Relaxed structures from a DFT study of interstitial B in PbZrO3 (Pbam)

They can include metastable forms and reference structures, such as a clean host or a free molecule. Learned potentials proposed many of the starting structures, and made any amorphous part.

A periodic cell (BO48Pb16Zr16, charge +3), relaxed in r2SCAN:
81
Lattice="-5.9157 0 8.2202 5.9157 0 8.2202 0 11.8259 0" pbc="T T T"
O 0.183 2.798 1.77
O -0.207 9.025 1.874
Zr -1.455 1.507 2.116
Zr 1.393 4.432 2.113
Zr -1.436 7.362 2.058
O -0.038 5.895 2.235
O 0.007 0.023 2.447
Pb -1.156 10.274 4.048
Pb 1.231 1.367 4.085
O -1.244 1.935 4.138
Pb 1.783 7.383 4.093
O -1.634 7.751 4.124
O 1.308 10.024 4.1
O 1.468 4.042 4.177
Pb -1.749 4.5 4.196
O -0.009 0.058 5.833
O -2.999 5.924 5.811
O 2.923 5.923 5.771
O -3.024 0.056 5.986
O 2.95 0.03 6.112
Zr -1.597 1.423 6.065
O -0.069 5.851 6.059
Zr 1.517 10.33 6.133
Zr 1.488 4.495 6.206
Zr -1.43 7.381 6.155
Zr -4.401 10.333 6.189
O -2.772 3.119 6.267
O 2.773 8.742 6.347
O 3.101 3.041 6.437
O -3.144 8.752 6.404
O -0.197 9.017 6.425
O 0.129 2.908 6.969
Pb 2.061 1.117 8.22
O 4.614 1.153 8.219
O -1.222 1.458 8.218
Pb -4.677 1.559 8.216
B -0.256 2.469 8.219
Pb 4.23 4.38 8.218
Pb -1.937 4.632 8.213
O -4.246 4.738 8.218
O 1.89 4.934 8.218
O -1.822 7.099 8.219
O 4.153 7.103 8.219
Pb -4.2 7.444 8.219
Pb 1.747 7.465 8.22
Pb -1.16 10.245 8.221
Pb 4.678 10.242 8.22
O 1.239 10.637 8.218
O -4.769 10.682 8.217
O 0.13 2.909 9.466
O 3.103 3.044 10.001
O -3.139 8.756 10.031
O -0.196 9.016 10.011
O 2.776 8.746 10.089
O -2.769 3.123 10.17
Zr 1.488 4.496 10.229
Zr -4.4 10.332 10.247
O 2.948 0.032 10.328
Zr -1.431 7.382 10.282
Zr 1.516 10.33 10.304
O -3.025 0.059 10.449
Zr -1.595 1.423 10.372
O -0.071 5.848 10.38
O -0.009 0.06 10.601
O -3.002 5.928 10.627
O 2.921 5.925 10.667
Pb -1.75 4.5 12.235
O -1.246 1.934 12.299
O 1.467 4.042 12.259
Pb 1.784 7.383 12.348
O -1.634 7.751 12.314
O 1.305 10.023 12.336
Pb 1.232 1.362 12.351
Pb -1.156 10.271 12.391
O 0.007 0.023 13.989
O -0.033 5.9 14.201
Zr -1.454 1.507 14.319
Zr 1.393 4.431 14.323
Zr -1.436 7.361 14.38
O -0.211 9.028 14.562
O 0.179 2.801 14.668

A periodic cell (BO48Pb16Zr16, charge +1), relaxed in r2SCAN:
81
Lattice="-5.9157 0 8.2202 5.9157 0 8.2202 0 11.8259 0" pbc="T T T"
B 0.147 1.486 1.052
O -0.163 9.027 1.745
O 0.095 2.737 1.833
O 0.024 0.334 2.014
Zr 1.418 4.421 2.051
O -0.028 5.875 2.123
Zr -1.427 7.383 2.062
O 1.601 4.021 4.099
Pb 1.801 7.397 4.144
O -1.651 7.733 4.096
O 1.407 10.225 4.073
Pb 1.14 1.531 4.237
O -1.335 1.783 4.18
Pb -1.782 4.453 4.27
Pb -1.196 10.28 4.318
O 2.893 5.932 5.737
O -2.756 11.527 5.74
O -2.989 5.944 5.777
O 0.018 0.011 5.868
O -0.066 5.838 6.003
Zr -4.363 10.289 6.102
O 3.002 0.05 6.192
O -2.604 3.259 6.246
Zr 1.42 4.432 6.185
Zr -1.443 7.364 6.175
Zr 1.571 10.411 6.18
Zr -1.577 1.408 6.251
Zr 4.453 1.519 6.271
O 0.247 2.742 6.345
O -0.232 9.048 6.252
O 3.216 3.147 6.374
O -3.166 8.662 6.38
O 2.747 8.736 6.379
Pb -3.982 1.299 7.945
O -4.634 10.666 8.147
Pb 1.248 1.503 8.217
Pb -1.73 4.418 8.24
O 1.745 4.74 8.218
O -4.117 4.752 8.217
O -1.795 7.03 8.217
O 4.105 7.043 8.207
Pb -4.213 7.441 8.227
Pb -1.236 10.309 8.229
Pb 4.767 10.302 8.215
O 1.152 10.665 8.228
O -1.019 1.133 8.261
Pb 4.157 4.395 8.346
Pb 1.759 7.434 8.262
O 4.789 1.414 8.427
O -2.836 3.017 9.967
O -3.165 8.762 10.024
O 2.783 8.752 10.004
O -0.227 8.972 9.989
O 0.164 2.815 10.113
O 3.046 3.126 10.109
O -2.938 0.009 10.193
Zr -1.504 1.478 10.322
Zr 1.372 4.479 10.309
Zr -1.473 7.377 10.285
Zr 1.449 10.279 10.287
Zr -4.367 10.371 10.253
O -0.069 5.917 10.422
Zr 4.043 1.468 10.511
O 2.807 11.791 10.505
O 2.907 5.962 10.559
O -3.024 5.897 10.66
O -0.055 11.777 10.721
O 1.585 4.162 12.338
Pb 1.771 7.302 12.323
O -1.668 7.755 12.332
O 1.209 9.869 12.321
Pb 1.074 1.521 12.385
O -1.37 1.783 12.394
Pb -1.811 4.454 12.403
Pb -1.201 10.394 12.385
O 0.024 11.808 14.069
O -0.07 5.856 14.256
Zr 1.413 4.444 14.401
Zr -1.444 7.376 14.391
O 0.305 2.737 14.542
O -0.192 8.968 14.674

A periodic cell (BO48Pb16Zr16, charge -1), relaxed in r2SCAN:
81
Lattice="-5.9157 0 8.2202 5.9157 0 8.2202 0 11.8259 0" pbc="T T T"
B -0.112 0.132 0.343
O -0.111 8.91 1.612
O 0.109 2.87 1.838
O -0.074 11.819 1.815
Zr 1.404 4.416 2.041
O 0.043 5.932 2.085
Zr -1.434 7.354 2.086
O 1.079 10.182 4.046
O -1.29 1.66 4.126
O 1.629 4.035 4.11
Pb 1.592 7.505 4.082
O -1.289 7.671 4.092
Pb 1.208 1.561 4.303
Pb -1.767 4.553 4.32
Pb -1.3 10.247 4.39
O 2.894 5.943 5.711
O -2.992 5.967 5.83
O 2.817 8.791 5.916
O -0.134 11.746 5.937
O 2.801 0.163 5.966
O -3.109 8.78 6.003
Zr 4.391 1.503 6.145
O -0.132 5.784 6.086
Zr 4.396 7.328 6.137
O -3.141 0.165 6.174
Zr -1.533 1.497 6.238
O -2.539 3.306 6.156
Zr 1.445 4.478 6.176
Zr -1.493 7.403 6.182
Zr 1.532 10.376 6.153
O 0.327 2.711 6.27
O -0.182 9.017 6.338
O 3.212 3.149 6.395
Zr -4.584 10.471 6.411
Pb -4.188 1.558 8.061
Pb 4.492 10.008 8.142
O 4.662 1.024 8.229
O -1.056 1.265 8.244
O -4.074 4.681 8.223
O 1.768 4.775 8.197
O 4.048 7.051 8.2
O -1.793 7.279 8.237
Pb -4.307 7.601 8.176
Pb -1.2 10.287 8.231
O 1.29 10.639 8.223
Pb 1.303 1.497 8.274
Pb -1.741 4.471 8.267
Pb 4.202 4.481 8.295
O -3.83 9.927 8.273
Pb 1.643 7.293 8.547
O 3.073 3.057 9.978
O -0.176 9.019 10.036
O 0.209 2.812 10.105
O -2.683 3.201 10.19
O 0.031 5.938 10.169
Zr -4.39 10.334 10.227
O -3.003 0.033 10.332
Zr -1.544 1.497 10.275
Zr 1.434 4.439 10.328
Zr -1.47 7.386 10.34
O 2.741 8.702 10.308
Zr 1.546 10.389 10.318
Zr 4.352 1.566 10.357
O 2.87 0.091 10.492
O 2.966 5.907 10.462
O -3.122 8.712 10.579
O -0.044 11.816 10.623
O -2.934 5.922 10.68
Pb -1.198 10.323 12.231
Pb 1.151 1.435 12.323
O -1.365 1.834 12.33
O 1.596 4.152 12.344
Pb -1.825 4.434 12.274
O -1.11 7.598 12.359
O 1.209 10.046 12.391
Pb 1.581 7.673 12.465
O -0.153 11.77 13.9
Zr 1.401 4.46 14.404
O -0.09 5.801 14.425
O 0.309 2.7 14.611
O -0.073 8.831 14.769

A periodic cell (BO48Pb16Zr16, atomic moments summing to 0.6 μB), relaxed in r2SCAN:
81
Lattice="-5.9157 0 8.2202 5.9157 0 8.2202 0 11.8259 0" pbc="T T T"
B 0.166 1.483 0.986
O -0.15 8.989 1.732
O 0.127 2.725 1.791
O 0.053 0.331 1.95
Zr 1.397 4.428 2.051
O -0.07 5.857 2.137
Zr -1.449 7.383 2.064
O 1.527 4.06 4.117
Pb 1.792 7.366 4.135
O -1.679 7.764 4.101
O 1.41 10.187 4.083
O -1.344 1.737 4.173
Pb 1.157 1.526 4.262
Pb -1.778 4.459 4.269
Pb -1.179 10.27 4.299
O -3.002 5.946 5.746
O 0.078 0.043 5.845
O 2.848 5.969 5.791
O -2.548 11.345 5.864
O -0.114 5.828 6.015
Zr -4.353 10.363 6.125
O 2.964 0.076 6.154
Zr -1.568 1.403 6.249
Zr 4.429 1.515 6.244
O -2.601 3.277 6.193
Zr 1.41 4.452 6.186
Zr -1.469 7.378 6.187
O -0.224 9.04 6.245
Zr 1.568 10.407 6.182
O 0.22 2.752 6.375
O 3.166 3.127 6.368
O -3.204 8.641 6.391
O 2.796 8.777 6.431
Pb -4.008 1.327 7.802
Pb 1.276 1.501 8.203
Pb -1.72 4.416 8.226
O -4.106 4.67 8.229
O 1.749 4.743 8.228
O -1.792 7.019 8.219
O 4.098 7.022 8.218
Pb -4.264 7.517 8.222
Pb 1.769 7.454 8.247
Pb -1.249 10.318 8.208
Pb 4.774 10.279 8.194
O -4.585 10.591 8.18
O 1.155 10.647 8.229
O -0.971 1.038 8.254
Pb 4.147 4.392 8.302
O 4.777 1.438 8.4
O 0.176 2.808 10.047
O -3.15 8.769 10.021
O 2.8 8.779 9.984
O -0.189 8.935 10.037
O 3.076 3.151 10.131
O -2.714 3.182 10.235
Zr -1.52 1.482 10.266
Zr 1.366 4.481 10.306
Zr -1.481 7.381 10.284
Zr 1.449 10.296 10.293
Zr -4.359 10.379 10.264
O -2.895 11.791 10.335
O -0.148 5.843 10.416
Zr 4.069 1.476 10.486
O 2.815 11.817 10.469
O 2.855 5.997 10.588
O -3.085 5.95 10.677
O -0.06 11.779 10.72
O 1.538 4.129 12.334
Pb -1.831 4.383 12.27
O -1.679 7.731 12.341
O 1.286 9.935 12.339
Pb -1.233 10.438 12.333
Pb 1.084 1.559 12.414
O -1.347 1.785 12.377
Pb 1.756 7.361 12.361
O -0.094 11.73 14.06
O -0.036 5.892 14.311
Zr 1.41 4.464 14.397
Zr -1.443 7.377 14.383
O 0.264 2.769 14.509
O -0.147 8.931 14.717

A periodic cell (BO48Pb16Zr16, charge +2, atomic moments summing to 0.6 μB), relaxed in r2SCAN:
81
Lattice="-5.9157 0 8.2202 5.9157 0 8.2202 0 11.8259 0" pbc="T T T"
O 0.175 2.822 1.822
O -0.228 9.046 1.853
Zr -1.464 1.493 2.073
Zr 1.388 4.438 2.102
Zr -1.442 7.369 2.058
O -0.003 5.941 2.218
O 0.008 0.017 2.481
Pb -1.181 10.292 4.038
Pb 1.238 1.371 4.071
O -1.275 1.915 4.12
Pb 1.773 7.362 4.082
O -1.636 7.752 4.118
O 1.28 9.982 4.093
O 1.498 4.087 4.18
Pb -1.789 4.471 4.206
O 0.006 0.075 5.825
O -3.002 5.936 5.801
O 2.921 5.923 5.806
O 2.977 11.801 5.923
O -3.018 0.063 6.001
Zr -1.592 1.444 6.078
O -0.07 5.868 6.063
Zr 1.522 10.328 6.109
Zr 4.434 1.478 6.164
O -2.761 3.147 6.25
Zr 1.454 4.492 6.213
Zr -1.44 7.394 6.156
Zr -4.403 10.337 6.185
O 3.103 3.052 6.424
O -3.155 8.749 6.4
O 2.77 8.743 6.359
O -0.202 9.024 6.431
O 0.077 2.946 6.963
Pb 1.992 1.105 8.22
O 4.883 1.128 8.221
O -1.208 1.406 8.226
Pb -4.652 1.559 8.219
B -0.112 2.335 8.234
Pb 4.199 4.39 8.217
Pb -1.879 4.581 8.225
O -4.248 4.731 8.217
O 1.878 4.925 8.219
O -1.826 7.107 8.218
O 4.149 7.096 8.218
Pb -4.207 7.428 8.223
Pb 1.74 7.472 8.221
Pb -1.151 10.268 8.219
Pb 4.662 10.274 8.222
O 1.245 10.645 8.21
O -4.753 10.689 8.219
O 0.055 2.962 9.498
O 3.078 3.022 9.969
O -3.154 8.751 10.04
O -0.193 9.021 9.994
O 2.767 8.745 10.075
O -2.776 3.138 10.196
Zr 1.456 4.487 10.229
Zr -1.433 7.392 10.284
Zr -4.406 10.335 10.25
Zr 1.514 10.335 10.323
O 2.96 0.007 10.398
Zr -1.597 1.44 10.371
O -0.046 5.887 10.37
O -3.022 0.056 10.461
O -0.006 0.068 10.611
O -2.994 5.934 10.625
O 2.933 5.914 10.637
O -1.264 1.913 12.323
O 1.502 4.074 12.258
Pb -1.804 4.449 12.258
Pb 1.773 7.372 12.346
O -1.637 7.746 12.319
O 1.313 10.004 12.34
Pb 1.217 1.387 12.387
Pb -1.191 10.306 12.411
O 0.002 0.009 13.963
O -0.017 5.923 14.22
Zr 1.387 4.434 14.337
Zr -1.442 7.369 14.377
O 0.193 2.798 14.605
O -0.221 9.042 14.575

A periodic cell (BO48Pb16Zr16, charge +1), relaxed in r2SCAN:
81
Lattice="-5.9157 0 8.2202 5.9157 0 8.2202 0 11.8259 0" pbc="T T T"
O -0.048 2.973 1.612
Zr -1.426 7.362 2.044
O -0.249 9.067 2.021
Zr -1.461 1.468 2.118
Zr 1.444 4.358 2.169
O 0.17 0.188 2.298
O -0.119 5.83 2.347
Pb 1.277 1.316 4.129
O -1.186 1.892 4.124
Pb -1.227 10.115 4.117
O 1.459 10.191 4.053
O 1.113 3.994 4.215
Pb -1.33 4.594 4.196
Pb 1.824 7.364 4.152
O -1.703 7.712 4.16
O -3.043 5.882 5.83
O 2.886 5.919 5.79
O 0.119 0.167 5.925
O -0.139 5.831 6.031
O -0.247 9.138 6.028
Zr -1.587 1.395 6.071
O -2.998 2.92 6.133
Zr 1.517 10.327 6.11
O -2.86 11.72 6.101
Zr 1.53 4.454 6.24
Zr -4.393 10.323 6.212
O 2.997 11.812 6.151
Zr -1.468 7.397 6.276
O 2.752 8.699 6.255
O 2.981 2.952 6.468
O -3.117 8.737 6.514
O 0.017 2.967 6.966
O 4.551 1.093 8.217
Pb 1.971 1.166 8.215
Pb -4.716 1.549 8.233
O -1.363 1.557 8.22
B -0.447 2.624 8.221
Pb 4.481 4.269 8.216
O -4.355 4.65 8.218
Pb -2.012 4.884 8.223
O 1.703 4.946 8.218
O 4.26 7.182 8.219
Pb -4.168 7.259 8.215
Pb 1.716 7.445 8.215
O -0.776 7.866 8.218
Pb -1.162 10.154 8.214
Pb 4.647 10.286 8.222
O 1.26 10.439 8.217
O -4.855 10.662 8.218
O 0.014 2.966 9.476
O -3.121 8.734 9.925
O 2.98 2.952 9.967
Zr 1.531 4.455 10.196
Zr -1.466 7.401 10.162
O 2.751 8.696 10.176
Zr -4.393 10.322 10.224
O -3.013 2.905 10.298
Zr 1.516 10.325 10.327
O -2.855 11.712 10.339
O 2.997 11.811 10.281
Zr -1.589 1.394 10.368
O -0.137 5.834 10.403
O -0.246 9.137 10.411
O 0.118 0.163 10.521
O -3.038 5.875 10.601
O 2.889 5.918 10.649
O 1.113 3.998 12.221
Pb -1.327 4.596 12.243
Pb 1.275 1.315 12.306
O -1.187 1.898 12.311
Pb 1.819 7.363 12.285
O -1.702 7.706 12.277
Pb -1.223 10.121 12.325
O 1.471 10.181 12.383
O 0.159 0.173 14.119
O -0.121 5.827 14.091
Zr -1.456 1.468 14.319
Zr 1.447 4.355 14.269
Zr -1.424 7.362 14.393
O -0.246 9.064 14.415
O -0.042 2.969 14.822

A periodic cell (BO48Pb16Zr16, charge +3), relaxed in HSE06:
81
Lattice="-5.9157 0 8.2202 5.9157 0 8.2202 0 11.8259 0" pbc="T T T"
O 0.163 2.809 1.78
O -0.21 9.027 1.893
Zr -1.472 1.505 2.103
Zr 1.379 4.431 2.121
Zr -1.423 7.357 2.061
O -0.033 5.9 2.214
O 0.006 0.026 2.424
Pb -1.129 10.259 4.035
Pb 1.205 1.347 4.074
O -1.241 1.901 4.132
Pb 1.819 7.387 4.085
O -1.63 7.722 4.128
O 1.301 10.056 4.098
O 1.458 4.074 4.179
Pb -1.781 4.48 4.214
O -0.001 0.069 5.846
O -2.988 5.908 5.827
O 2.926 5.93 5.783
O -3.004 0.037 6.02
O 2.937 0.033 6.128
Zr -1.606 1.419 6.065
O -0.062 5.866 6.073
Zr 1.526 10.327 6.124
O -2.789 3.104 6.24
Zr 1.487 4.513 6.205
Zr -1.418 7.383 6.156
Zr -4.388 10.339 6.188
O 2.774 8.747 6.321
O 3.096 3.05 6.421
O -3.151 8.744 6.391
O -0.192 9.016 6.417
O 0.125 2.922 6.976
Pb 2.054 1.086 8.218
O 4.598 1.185 8.219
O -1.227 1.49 8.218
Pb -4.725 1.601 8.218
B -0.271 2.498 8.218
Pb 4.206 4.358 8.217
Pb -1.96 4.634 8.214
O -4.244 4.69 8.218
O 1.897 4.934 8.219
O -1.827 7.105 8.218
O 4.162 7.153 8.219
Pb -4.186 7.479 8.22
Pb 1.79 7.468 8.219
Pb -1.126 10.24 8.221
Pb 4.708 10.23 8.22
O -4.761 10.619 8.218
O 1.253 10.618 8.218
O 0.126 2.921 9.46
O 3.099 3.053 10.016
O -3.147 8.749 10.043
O -0.191 9.014 10.019
O 2.777 8.75 10.115
O -2.785 3.108 10.199
Zr 1.486 4.513 10.232
Zr -4.387 10.339 10.249
O 2.935 0.036 10.31
Zr -1.419 7.382 10.281
Zr 1.526 10.327 10.313
O -3.005 0.038 10.414
Zr -1.606 1.418 10.371
O -0.065 5.864 10.364
O -0.001 0.071 10.588
O -2.992 5.912 10.611
O 2.924 5.932 10.654
Pb -1.78 4.478 12.214
O -1.241 1.9 12.304
O 1.458 4.074 12.257
O -1.63 7.723 12.31
O 1.299 10.056 12.338
Pb 1.205 1.343 12.36
Pb 1.819 7.386 12.358
Pb -1.132 10.255 12.407
O 0.008 0.027 14.013
O -0.028 5.905 14.224
Zr -1.473 1.505 14.333
Zr 1.378 4.431 14.313
Zr -1.424 7.356 14.377
O -0.214 9.03 14.542
O 0.16 2.811 14.658

A periodic cell (BO48Pb16Zr16, charge +1), relaxed in HSE06:
81
Lattice="-5.9157 0 8.2202 5.9157 0 8.2202 0 11.8259 0" pbc="T T T"
B 0.13 1.492 1.044
O 0.089 2.738 1.833
O -0.156 9.024 1.757
O 0.007 0.341 1.989
Zr 1.406 4.428 2.05
O -0.025 5.875 2.108
Zr -1.412 7.371 2.059
O 1.603 4.044 4.096
Pb 1.841 7.39 4.15
O -1.643 7.701 4.093
O 1.391 10.253 4.072
Pb 1.099 1.543 4.248
O -1.345 1.749 4.184
Pb -1.817 4.429 4.293
Pb -1.176 10.273 4.355
O -2.98 5.937 5.799
O 2.896 5.926 5.754
O -2.761 11.53 5.762
O 0.018 0.009 5.895
O -0.061 5.843 6.021
Zr -4.356 10.288 6.103
O 3.001 0.053 6.194
O -2.623 3.237 6.233
Zr 1.41 4.44 6.183
Zr -1.432 7.357 6.172
O -0.231 9.041 6.241
Zr 1.587 10.416 6.178
Zr -1.589 1.396 6.251
Zr 4.447 1.513 6.263
O 0.246 2.752 6.324
O 3.214 3.135 6.361
O -3.158 8.667 6.355
O 2.75 8.744 6.357
Pb -4.008 1.29 7.96
O -4.624 10.64 8.148
Pb 1.208 1.527 8.211
Pb -1.77 4.403 8.245
O -4.123 4.716 8.217
O 1.741 4.688 8.216
O -1.791 7.07 8.217
O 4.117 7.086 8.205
Pb -4.169 7.466 8.223
Pb -1.194 10.288 8.24
Pb 4.804 10.277 8.226
O 1.162 10.622 8.226
O -1.038 1.173 8.259
Pb 4.12 4.37 8.348
Pb 1.804 7.459 8.273
O 4.776 1.449 8.427
O -2.834 3.02 9.985
O -3.159 8.772 10.042
O 2.786 8.757 10.021
O -0.221 8.966 10.01
O 0.157 2.824 10.131
O 3.04 3.122 10.133
O -2.953 0.024 10.192
Zr -1.512 1.476 10.32
Zr 1.366 4.482 10.309
Zr -1.457 7.37 10.287
Zr 1.464 10.285 10.288
Zr -4.354 10.374 10.255
O -0.066 5.916 10.401
Zr 4.038 1.463 10.512
O 2.901 5.974 10.529
O 2.807 11.793 10.481
O -3.024 5.895 10.63
O -0.06 11.772 10.688
O 1.589 4.201 12.34
Pb 1.816 7.301 12.319
O -1.669 7.719 12.33
O 1.216 9.902 12.32
Pb 1.04 1.537 12.386
O -1.365 1.754 12.389
Pb -1.853 4.445 12.41
Pb -1.15 10.396 12.371
O 0.032 11.815 14.079
O -0.063 5.867 14.271
Zr 1.392 4.452 14.402
Zr -1.43 7.377 14.391
O 0.286 2.756 14.512
O -0.187 8.965 14.654

A periodic cell (BO48Pb16Zr16, net moment 1 μB), relaxed in HSE06:
81
Lattice="-5.9157 0 8.2202 5.9157 0 8.2202 0 11.8259 0" pbc="T T T"
B 0.152 1.491 0.989
O 0.12 2.727 1.798
O -0.152 8.987 1.757
O 0.042 0.337 1.931
Zr 1.384 4.434 2.052
O -0.065 5.859 2.122
Zr -1.436 7.373 2.063
O 1.519 4.091 4.115
Pb 1.836 7.351 4.133
O -1.677 7.724 4.1
O 1.402 10.226 4.085
O -1.339 1.709 4.175
Pb 1.119 1.534 4.282
Pb -1.811 4.44 4.301
Pb -1.171 10.262 4.337
O -2.998 5.939 5.777
O 2.846 5.964 5.819
O -2.57 11.379 5.847
O 0.076 0.04 5.876
O -0.114 5.826 6.036
Zr -4.343 10.373 6.126
O 2.977 0.072 6.163
Zr -1.572 1.399 6.249
Zr 4.436 1.51 6.242
O -2.624 3.255 6.169
Zr 1.406 4.459 6.18
Zr -1.457 7.368 6.186
O -0.23 9.04 6.233
Zr 1.589 10.413 6.176
O 0.215 2.758 6.357
O 3.165 3.105 6.354
O -3.193 8.653 6.358
O 2.794 8.78 6.414
Pb -4.016 1.345 7.824
Pb 1.246 1.522 8.202
Pb -1.777 4.398 8.224
O -4.115 4.637 8.229
O 1.741 4.683 8.226
O -1.795 7.065 8.218
O 4.111 7.064 8.218
Pb -4.218 7.56 8.213
Pb 4.813 10.248 8.207
Pb -1.192 10.309 8.221
O -4.584 10.531 8.182
O 1.164 10.605 8.226
O -0.979 1.057 8.253
Pb 4.106 4.364 8.304
Pb 1.812 7.481 8.255
O 4.771 1.467 8.402
O 2.801 8.782 10.001
O 0.176 2.8 10.087
O -3.147 8.772 10.054
O -0.185 8.932 10.054
O 3.063 3.138 10.155
Zr -1.538 1.475 10.257
O -2.717 3.183 10.268
Zr 1.362 4.49 10.305
Zr -1.467 7.378 10.283
Zr 1.465 10.301 10.297
Zr -4.348 10.378 10.27
O -2.911 11.804 10.314
O -0.149 5.841 10.388
O 2.814 11.823 10.441
Zr 4.069 1.473 10.488
O 2.852 6 10.548
O -3.084 5.944 10.655
O -0.068 11.771 10.693
Pb -1.858 4.365 12.249
O 1.53 4.18 12.334
O -1.681 7.688 12.339
O 1.292 9.954 12.336
Pb -1.179 10.451 12.339
Pb 1.038 1.595 12.378
O -1.341 1.763 12.37
Pb 1.801 7.364 12.361
O -0.067 11.743 14.053
O -0.034 5.9 14.33
Zr 1.385 4.47 14.397
Zr -1.435 7.375 14.383
O 0.258 2.779 14.49
O -0.153 8.931 14.685

A periodic cell (BO48Pb16Zr16, charge -1), relaxed in HSE06:
81
Lattice="-5.9157 0 8.2202 5.9157 0 8.2202 0 11.8259 0" pbc="T T T"
B -0.131 0.163 0.33
O -0.131 8.933 1.647
O -0.047 0.007 1.795
O 0.107 2.878 1.877
Zr 1.373 4.426 2.04
O 0.029 5.93 2.069
Zr -1.414 7.358 2.089
O -1.275 1.626 4.121
O 1.629 4.066 4.105
Pb 1.668 7.539 4.112
O -1.378 7.636 4.096
O 1.105 10.183 4.054
Pb 1.176 1.61 4.322
Pb -1.805 4.533 4.36
Pb -1.223 10.245 4.401
O 2.921 5.914 5.755
O -2.958 5.93 5.89
O 2.77 8.753 5.936
O -0.093 11.766 5.947
O 2.858 0.104 5.99
O -3.156 8.741 6.032
Zr 4.391 1.498 6.136
O -2.566 3.261 6.14
O -0.095 5.819 6.089
Zr 4.417 7.327 6.138
O -3.113 0.142 6.195
Zr -1.532 1.471 6.23
O 0.303 2.74 6.25
Zr 1.447 4.493 6.172
Zr -1.48 7.381 6.181
Zr 1.556 10.385 6.171
O -0.219 9.039 6.293
O 3.18 3.095 6.384
Zr -4.581 10.477 6.405
Pb -4.189 1.54 8.021
Pb 4.517 10.014 8.135
O 4.663 1.058 8.234
O -1.06 1.315 8.242
O -4.1 4.649 8.225
O 1.759 4.722 8.197
O 4.058 7.061 8.201
O -1.787 7.376 8.232
Pb -4.232 7.626 8.177
Pb -1.174 10.228 8.248
O 1.265 10.596 8.227
Pb 1.263 1.539 8.284
Pb -1.806 4.404 8.281
Pb 4.155 4.478 8.305
O -3.874 9.941 8.269
Pb 1.717 7.276 8.564
O 3.08 3.056 10.02
O 0.213 2.809 10.125
O -0.187 9.025 10.075
O -2.699 3.18 10.194
O 0.007 5.912 10.181
Zr -4.378 10.331 10.23
O -2.991 0.022 10.311
Zr -1.553 1.479 10.277
Zr 1.426 4.445 10.334
Zr -1.449 7.371 10.334
O 2.741 8.71 10.309
Zr 1.564 10.397 10.306
Zr 4.355 1.559 10.356
O 2.936 5.928 10.391
O 2.88 0.083 10.467
O -3.144 8.697 10.541
O -2.927 5.908 10.633
O -0.031 11.824 10.621
Pb -1.862 4.447 12.233
Pb -1.142 10.33 12.233
Pb 1.113 1.452 12.312
O -1.361 1.815 12.321
O 1.606 4.205 12.348
O -1.21 7.572 12.352
O 1.224 10.043 12.379
Pb 1.652 7.711 12.462
O -0.108 11.794 13.873
Zr 1.379 4.471 14.405
O -0.053 5.842 14.426
O 0.29 2.725 14.591
O -0.111 8.876 14.725

A periodic cell (BO48Pb16Zr16, charge +2, net moment 1 μB), relaxed in HSE06:
81
Lattice="-5.9157 0 8.2202 5.9157 0 8.2202 0 11.8259 0" pbc="T T T"
O 0.186 2.804 1.859
O -0.22 9.026 1.863
Zr -1.486 1.5 2.064
Zr 1.373 4.445 2.104
Zr -1.438 7.367 2.059
O -0.036 5.917 2.197
O -0.004 0.004 2.454
Pb 1.188 1.392 4.038
Pb -1.149 10.301 4.033
O -1.271 1.881 4.115
Pb 1.812 7.371 4.092
O -1.648 7.72 4.121
O 1.281 10.013 4.088
O 1.479 4.111 4.182
Pb -1.826 4.462 4.202
O -0.003 0.066 5.832
O -3.004 5.925 5.816
O 2.911 5.927 5.815
O -3.011 0.047 6.022
O 2.972 11.801 5.965
Zr -1.603 1.437 6.072
O -0.069 5.875 6.077
Zr 1.526 10.335 6.099
Zr 4.415 1.487 6.169
O -2.778 3.13 6.211
Zr 1.445 4.501 6.211
Zr -1.428 7.391 6.158
Zr -4.393 10.341 6.186
O 2.763 8.745 6.335
O 3.103 3.058 6.405
O -3.159 8.745 6.397
O -0.199 9.017 6.417
O 0.06 2.96 6.956
Pb 1.961 1.1 8.221
O 4.872 1.171 8.221
O -1.234 1.448 8.224
Pb -4.681 1.601 8.217
B -0.141 2.356 8.23
Pb 4.166 4.391 8.216
Pb -1.918 4.572 8.222
O -4.262 4.658 8.217
O 1.879 4.913 8.219
O -1.827 7.117 8.218
O 4.143 7.126 8.218
Pb -4.174 7.469 8.223
Pb 1.773 7.493 8.219
Pb -1.11 10.263 8.219
Pb 4.704 10.26 8.222
O -4.754 10.645 8.219
O 1.264 10.628 8.21
O 0.042 2.971 9.499
O 3.088 3.037 9.997
O -3.154 8.751 10.039
O -0.189 9.012 10.006
O 2.763 8.751 10.097
O -2.789 3.125 10.233
Zr 1.447 4.5 10.229
Zr -4.395 10.339 10.249
Zr -1.424 7.39 10.281
Zr 1.517 10.339 10.332
O -3.019 0.045 10.434
O 2.947 0.012 10.379
Zr -1.609 1.435 10.374
O -0.054 5.887 10.355
O -0.016 0.058 10.605
O -3.002 5.927 10.61
O 2.917 5.923 10.627
O -1.264 1.881 12.327
O 1.482 4.1 12.255
Pb -1.836 4.441 12.252
Pb 1.81 7.378 12.344
O -1.649 7.714 12.315
O 1.308 10.028 12.345
Pb 1.175 1.401 12.408
Pb -1.159 10.316 12.418
O -0.003 0.002 13.985
O -0.038 5.911 14.24
Zr 1.371 4.441 14.332
Zr -1.437 7.368 14.375
O 0.193 2.792 14.574
O -0.218 9.027 14.566
